Relaxed structures: BeO

A uniaxial stress strained BeO along [110]. Positive strain is tensile. The atoms and the rest of the lattice relaxed, so that the only stress is the imposed one.

BeO (P42/mnm), relaxed in MS0 (VASP):
{"group": "P4_2/mnm", "cell": {"a": 4.602, "c": 2.678}, "sites": [["Be", "4f", 0.1735, 0.1735, 0], ["O", "4g", 0.1887, 0.8113, 0]]}

BeO (P42/mnm), relaxed in MN15 (VASP):
{"group": "P4_2/mnm", "cell": {"a": 4.612, "c": 2.697}, "sites": [["Be", "4f", 0.1734, 0.1734, 0], ["O", "4g", 0.1891, 0.8109, 0]]}

BeO (P42/mnm), -2% uniaxial strain along [110], relaxed in HSE06 (our DFT code):
{"group": "Cmmm", "cell": {"a": 6.371, "b": 6.524, "c": 2.689}, "sites": [["Be", "4g", 0.1732, 0, 0], ["Be", "4j", 0, 0.3264, 0.5], ["O", "4h", 0.1897, 0.5, 0.5], ["O", "4i", 0, 0.1894, 0]]}

BeO (P42/mnm), -2% uniaxial strain along [110], relaxed in PBEsol (our DFT code):
{"group": "Cmmm", "cell": {"a": 6.387, "b": 6.54, "c": 2.699}, "sites": [["Be", "4g", 0.1734, 0, 0], ["Be", "4j", 0, 0.3262, 0.5], ["O", "4h", 0.1898, 0.5, 0.5], ["O", "4i", 0, 0.1896, 0]]}

BeO (P42/mnm), -2% uniaxial strain along [110], relaxed in r2SCAN (our DFT code):
{"group": "Cmmm", "cell": {"a": 6.381, "b": 6.534, "c": 2.695}, "sites": [["Be", "4g", 0.1733, 0, 0], ["Be", "4j", 0, 0.3264, 0.5], ["O", "4h", 0.1898, 0.5, 0.5], ["O", "4i", 0, 0.1896, 0]]}

BeO (P42/mnm), -2% uniaxial strain along [110], relaxed in LDA (VASP):
{"group": "Cmmm", "cell": {"a": 6.333, "b": 6.486, "c": 2.678}, "sites": [["Be", "4g", 0.1734, 0, 0], ["Be", "4j", 0, 0.3262, 0.5], ["O", "4h", 0.19, 0.5, 0.5], ["O", "4i", 0, 0.1898, 0]]}

BeO (P42/mnm), -2% uniaxial strain along [110], relaxed in MS0 (VASP):
{"group": "Cmmm", "cell": {"a": 6.379, "b": 6.533, "c": 2.689}, "sites": [["Be", "4g", 0.1735, 0, 0], ["Be", "4j", 0, 0.3261, 0.5], ["O", "4h", 0.1896, 0.5, 0.5], ["O", "4i", 0, 0.1894, 0]]}

BeO (P42/mnm), -2% uniaxial strain along [110], relaxed in MN15 (VASP):
{"group": "Cmmm", "cell": {"a": 6.392, "b": 6.546, "c": 2.709}, "sites": [["Be", "4g", 0.1735, 0, 0], ["Be", "4j", 0, 0.3261, 0.5], ["O", "4h", 0.1901, 0.5, 0.5], ["O", "4i", 0, 0.1899, 0]]}

BeO (P42/mnm), -1% uniaxial strain along [110], relaxed in HSE06 (our DFT code):
{"group": "Cmmm", "cell": {"a": 6.436, "b": 6.513, "c": 2.683}, "sites": [["Be", "4g", 0.1732, 0, 0], ["Be", "4j", 0, 0.3266, 0.5], ["O", "4h", 0.1891, 0.5, 0.5], ["O", "4i", 0, 0.189, 0]]}

BeO (P42/mnm), -1% uniaxial strain along [110], relaxed in PBEsol (our DFT code):
{"group": "Cmmm", "cell": {"a": 6.452, "b": 6.529, "c": 2.693}, "sites": [["Be", "4g", 0.1733, 0, 0], ["Be", "4j", 0, 0.3265, 0.5], ["O", "4h", 0.1892, 0.5, 0.5], ["O", "4i", 0, 0.1891, 0]]}

BeO (P42/mnm), -1% uniaxial strain along [110], relaxed in r2SCAN (our DFT code):
{"group": "Cmmm", "cell": {"a": 6.446, "b": 6.523, "c": 2.689}, "sites": [["Be", "4g", 0.1732, 0, 0], ["Be", "4j", 0, 0.3266, 0.5], ["O", "4h", 0.1893, 0.5, 0.5], ["O", "4i", 0, 0.1892, 0]]}

BeO (P42/mnm), -1% uniaxial strain along [110], relaxed in LDA (VASP):
{"group": "Cmmm", "cell": {"a": 6.397, "b": 6.474, "c": 2.672}, "sites": [["Be", "4g", 0.1733, 0, 0], ["Be", "4j", 0, 0.3265, 0.5], ["O", "4h", 0.1894, 0.5, 0.5], ["O", "4i", 0, 0.1893, 0]]}

BeO (P42/mnm), -1% uniaxial strain along [110], relaxed in MS0 (VASP):
{"group": "Cmmm", "cell": {"a": 6.444, "b": 6.521, "c": 2.683}, "sites": [["Be", "4g", 0.1735, 0, 0], ["Be", "4j", 0, 0.3263, 0.5], ["O", "4h", 0.1891, 0.5, 0.5], ["O", "4i", 0, 0.189, 0]]}

BeO (P42/mnm), -1% uniaxial strain along [110], relaxed in MN15 (VASP):
{"group": "Cmmm", "cell": {"a": 6.457, "b": 6.534, "c": 2.703}, "sites": [["Be", "4g", 0.1735, 0, 0], ["Be", "4j", 0, 0.3263, 0.5], ["O", "4h", 0.1896, 0.5, 0.5], ["O", "4i", 0, 0.1895, 0]]}

BeO (P42/mnm), +1% uniaxial strain along [110], relaxed in HSE06 (our DFT code):
{"group": "Cmmm", "cell": {"a": 6.49, "b": 6.566, "c": 2.673}, "sites": [["Be", "4h", 0.1731, 0.5, 0.5], ["Be", "4i", 0, 0.1732, 0], ["O", "4g", 0.1883, 0, 0], ["O", "4j", 0, 0.3118, 0.5]]}

BeO (P42/mnm), +1% uniaxial strain along [110], relaxed in PBEsol (our DFT code):
{"group": "Cmmm", "cell": {"a": 6.505, "b": 6.582, "c": 2.682}, "sites": [["Be", "4h", 0.1732, 0.5, 0.5], ["Be", "4i", 0, 0.1734, 0], ["O", "4g", 0.1883, 0, 0], ["O", "4j", 0, 0.3117, 0.5]]}

BeO (P42/mnm), +1% uniaxial strain along [110], relaxed in r2SCAN (our DFT code):
{"group": "Cmmm", "cell": {"a": 6.5, "b": 6.576, "c": 2.678}, "sites": [["Be", "4h", 0.1731, 0.5, 0.5], ["Be", "4i", 0, 0.1733, 0], ["O", "4g", 0.1885, 0, 0], ["O", "4j", 0, 0.3116, 0.5]]}

BeO (P42/mnm), +1% uniaxial strain along [110], relaxed in LDA (VASP):
{"group": "Cmmm", "cell": {"a": 6.45, "b": 6.526, "c": 2.661}, "sites": [["Be", "4h", 0.1731, 0.5, 0.5], ["Be", "4i", 0, 0.1733, 0], ["O", "4g", 0.1885, 0, 0], ["O", "4j", 0, 0.3116, 0.5]]}

BeO (P42/mnm), +1% uniaxial strain along [110], relaxed in MS0 (VASP):
{"group": "Cmmm", "cell": {"a": 6.497, "b": 6.574, "c": 2.673}, "sites": [["Be", "4h", 0.1734, 0.5, 0.5], ["Be", "4i", 0, 0.1736, 0], ["O", "4g", 0.1883, 0, 0], ["O", "4j", 0, 0.3118, 0.5]]}

BeO (P42/mnm), +1% uniaxial strain along [110], relaxed in MN15 (VASP):
{"group": "Cmmm", "cell": {"a": 6.511, "b": 6.588, "c": 2.692}, "sites": [["Be", "4h", 0.1732, 0.5, 0.5], ["Be", "4i", 0, 0.1734, 0], ["O", "4g", 0.1887, 0, 0], ["O", "4j", 0, 0.3114, 0.5]]}

BeO (P42/mnm), +2% uniaxial strain along [110], relaxed in HSE06 (our DFT code):
{"group": "Cmmm", "cell": {"a": 6.479, "b": 6.631, "c": 2.668}, "sites": [["Be", "4h", 0.1729, 0.5, 0.5], ["Be", "4i", 0, 0.1733, 0], ["O", "4g", 0.1879, 0, 0], ["O", "4j", 0, 0.3122, 0.5]]}

BeO (P42/mnm), +2% uniaxial strain along [110], relaxed in PBEsol (our DFT code):
{"group": "Cmmm", "cell": {"a": 6.494, "b": 6.647, "c": 2.677}, "sites": [["Be", "4h", 0.173, 0.5, 0.5], ["Be", "4i", 0, 0.1734, 0], ["O", "4g", 0.188, 0, 0], ["O", "4j", 0, 0.3122, 0.5]]}

BeO (P42/mnm), +2% uniaxial strain along [110], relaxed in r2SCAN (our DFT code):
{"group": "Cmmm", "cell": {"a": 6.489, "b": 6.641, "c": 2.674}, "sites": [["Be", "4h", 0.173, 0.5, 0.5], ["Be", "4i", 0, 0.1733, 0], ["O", "4g", 0.1881, 0, 0], ["O", "4j", 0, 0.312, 0.5]]}

BeO (P42/mnm), +2% uniaxial strain along [110], relaxed in LDA (VASP):
{"group": "Cmmm", "cell": {"a": 6.438, "b": 6.591, "c": 2.656}, "sites": [["Be", "4h", 0.1729, 0.5, 0.5], ["Be", "4i", 0, 0.1733, 0], ["O", "4g", 0.1882, 0, 0], ["O", "4j", 0, 0.312, 0.5]]}

BeO (P42/mnm), +2% uniaxial strain along [110], relaxed in MS0 (VASP):
{"group": "Cmmm", "cell": {"a": 6.485, "b": 6.639, "c": 2.668}, "sites": [["Be", "4h", 0.1733, 0.5, 0.5], ["Be", "4i", 0, 0.1736, 0], ["O", "4g", 0.188, 0, 0], ["O", "4j", 0, 0.3121, 0.5]]}

BeO (P42/mnm), +2% uniaxial strain along [110], relaxed in MN15 (VASP):
{"group": "Cmmm", "cell": {"a": 6.499, "b": 6.653, "c": 2.687}, "sites": [["Be", "4h", 0.1731, 0.5, 0.5], ["Be", "4i", 0, 0.1735, 0], ["O", "4g", 0.1884, 0, 0], ["O", "4j", 0, 0.3118, 0.5]]}

BeO (P42/mnm), +2% uniaxial strain along [110], other dimensions held, relaxed in HSE06 (our DFT code):
{"group": "Cmmm", "cell": {"a": 6.501, "b": 6.631, "c": 2.678}, "sites": [["Be", "4h", 0.1731, 0.5, 0.5], ["Be", "4i", 0, 0.1733, 0], ["O", "4g", 0.188, 0, 0], ["O", "4j", 0, 0.3122, 0.5]]}

BeO (P42/mnm), +2% uniaxial strain along [110], other dimensions held, relaxed in PBEsol (our DFT code):
{"group": "Cmmm", "cell": {"a": 6.517, "b": 6.647, "c": 2.687}, "sites": [["Be", "4h", 0.1731, 0.5, 0.5], ["Be", "4i", 0, 0.1735, 0], ["O", "4g", 0.188, 0, 0], ["O", "4j", 0, 0.3121, 0.5]]}

BeO (P42/mnm), +2% uniaxial strain along [110], other dimensions held, relaxed in r2SCAN (our DFT code):
{"group": "Cmmm", "cell": {"a": 6.511, "b": 6.641, "c": 2.683}, "sites": [["Be", "4h", 0.1731, 0.5, 0.5], ["Be", "4i", 0, 0.1734, 0], ["O", "4g", 0.1882, 0, 0], ["O", "4j", 0, 0.312, 0.5]]}

BeO (P42/mnm), +2% uniaxial strain along [110], other dimensions held, relaxed in LDA (VASP):
{"group": "Cmmm", "cell": {"a": 6.462, "b": 6.591, "c": 2.666}, "sites": [["Be", "4h", 0.1731, 0.5, 0.5], ["Be", "4i", 0, 0.1734, 0], ["O", "4g", 0.1882, 0, 0], ["O", "4j", 0, 0.312, 0.5]]}

BeO (P42/mnm), +2% uniaxial strain along [110], other dimensions held, relaxed in MS0 (VASP):
{"group": "Cmmm", "cell": {"a": 6.509, "b": 6.639, "c": 2.678}, "sites": [["Be", "4h", 0.1734, 0.5, 0.5], ["Be", "4i", 0, 0.1737, 0], ["O", "4g", 0.188, 0, 0], ["O", "4j", 0, 0.3121, 0.5]]}

BeO (P42/mnm), +2% uniaxial strain along [110], other dimensions held, relaxed in MN15 (VASP):
{"group": "Cmmm", "cell": {"a": 6.523, "b": 6.653, "c": 2.697}, "sites": [["Be", "4h", 0.1732, 0.5, 0.5], ["Be", "4i", 0, 0.1735, 0], ["O", "4g", 0.1884, 0, 0], ["O", "4j", 0, 0.3118, 0.5]]}
